Relaxed structures: TiO2

Films of TiO2 with (100) faces were cut to different thicknesses. Each has the bulk's composition, and bare surfaces. The in-plane lattice was held at the bulk's, and all atoms relaxed.

TiO2 (P42/mnm), relaxed in PBEsol (GPAW):
{"group": "P4_2/mnm", "cell": {"a": 4.598, "c": 2.947}, "sites": [["O", "4f", 0.1957, 0.8043, 0.5], ["Ti", "2a", 0, 0, 0]]}

The (100) surface of TiO2 (P42/mnm), 9.2 Å film, relaxed in PBEsol (GPAW):
12
Lattice="4.5982 0 0 0 2.9466 0 0 0 21.689" pbc="T T F"
O 3.917 1.473 6.438
Ti 4.416 0 7.419
O 1.018 1.473 8.199
O 3.227 0 8.81
Ti 2.155 1.473 9.659
O 1.36 0 10.556
O 3.659 1.473 11.133
Ti 4.454 0 12.03
O 0.928 1.473 12.879
O 3.317 0 13.49
Ti 2.117 1.473 14.27
O 1.618 0 15.251
